Monoclinic HgRhCl6 from first principles

This crystal was derived from HgPtCl6 (C2/m) by replacing Pt by Rh.

Structure relaxed by r2SCAN+D3(BJ) in our DFT code. Relaxed separately: rVV10 (our DFT code) and the hybrid HSE06+D3(BJ) (our DFT code).

Computing times, on virtual CPUs of a shared AMD EPYC server
Method | k-points | One run
r2SCAN+D3(BJ) (our DFT code) | 8×8×7 | 1.9 min on 2 CPUs
rVV10 (our DFT code) | 8×8×7 | 66 s on 2 CPUs
r2SCAN (our DFT code) | 8×8×7 | 73 s on 2 CPUs
mTASK (VASP) | 8×8×7 | not given
HSE06+D3(BJ) (our DFT code) | 8×8×7 | 67 s on 16 CPUs
One run is the wall time to compute the 8-atom cell from scratch, at fixed geometry with those k-points, plus any analysis of its bands, orbitals and charges, which differs between methods.

r2SCAN+D3(BJ) often misses the gap of magnetic compounds like this one. HSE06+D3(BJ) (our DFT code): In tests on layered crystals, this functional made a layer's own lattice about 1% too small, and put the layers about 3% too close. The density of states is a broadened average over interpolated bands, and can be 20% or more from the value at the Fermi level itself. Bulk HgRhCl6 was computed with parallel spins. At its relaxed geometry under rVV10, the lower of two antiparallel starts ends within 15 meV per magnetic atom, so the true order is left open.

data_HgRhCl6
_symmetry_space_group_name_H-M 'C2/m'
_symmetry_Int_Tables_number 12
_cell_length_a 6.445
_cell_length_b 10.226
_cell_length_c 6.279
_cell_angle_alpha 90
_cell_angle_beta 110.08
_cell_angle_gamma 90
loop_
_atom_site_label
_atom_site_fract_x
_atom_site_fract_y
_atom_site_fract_z
Cl1 0.2745 0 0.7123
Cl2 0.2804 0.1609 0.2647
Rh1 0 0.5 0.5
Hg1 0 0 0

Property | r2SCAN+D3(BJ) | rVV10 | HSE06+D3(BJ)
Formation energy (eV/atom) | −0.708 | −0.671 | −0.632
Spin moment per atom (μB) | 0.12 | 0.12 | 0.12
Volume per atom (Å³) | 24.29 | 24.61 | 24.09
Density of states at E_F (states/eV per atom) | 0.54 | 0.65 | n/a
Highest phonon at Γ (cm⁻¹) | 329 | 309 | n/a

It has no band gap in r2SCAN+D3(BJ), and the states at the Fermi level are mainly Cl p and Rh d.

At 0 K, r2SCAN+D3(BJ) finds it unstable, with imaginary vibration at the zone centre (down to 94i cm⁻¹), though rVV10 finds no imaginary vibration at the zone centre.